Computed properties of CaCuPbO4 (I4mm)

This crystal was modelled from SrCuPbO4 (I4mm; itself made from Sr2CuO4 by substitution) by replacing Sr by Ca.

Method
Structure relaxed by PBEsol in the program VASP. Relaxed separately: the machine-learned potential SevenNet-l3i5.

Computing times, on virtual CPUs of a shared server
Method | k-points | One run
PBEsol (VASP) | 11×11×11 | 4.4 min on 1 CPU
r2SCAN (VASP) | 11×11×11 | 5.5 min on 4 CPUs
SevenNet-l3i5 | n/a | under 1 s on 1 CPU
One run is the wall time to compute the 7-atom cell from scratch, at fixed geometry with those k-points, plus any analysis of its bands, orbitals and charges, which differs between methods.

A machine-learned potential finds that this structure, once disturbed, distorts and gains at least 59 meV per atom. The density of states is a broadened average over interpolated bands, and can be 20% or more from the value at the Fermi level itself.

Properties
Method | Formation energy (eV/atom) | Volume per atom (Å³) | Density of states at E_F (states/eV per atom)
PBEsol | −1.384 | 12.06 | 0.29
SevenNet-l3i5 | −1.267 | 12.69 | n/a

It has no band gap in PBEsol, and the states at the Fermi level are mainly O p and Cu d.

Stability
At 0 K, SevenNet-l3i5 finds it unstable, with imaginary vibration at the zone centre (down to 84i cm⁻¹).

Structure
The crystal is tetragonal (I4mm). Its primitive cell in fractional coordinates:
a, b, c = 3.77, 3.77, 6.511 Å; α, β, γ = 106.83°, 73.17°, 90°
O 0.4994 0.0006 0.0011
O 0.169 0.831 0.662
O 0.833 0.167 0.3339
O 0.9994 0.5006 0.0011
Cu 0.0024 0.9976 0.9952
Ca 0.64 0.36 0.72
Pb 0.3567 0.6433 0.2866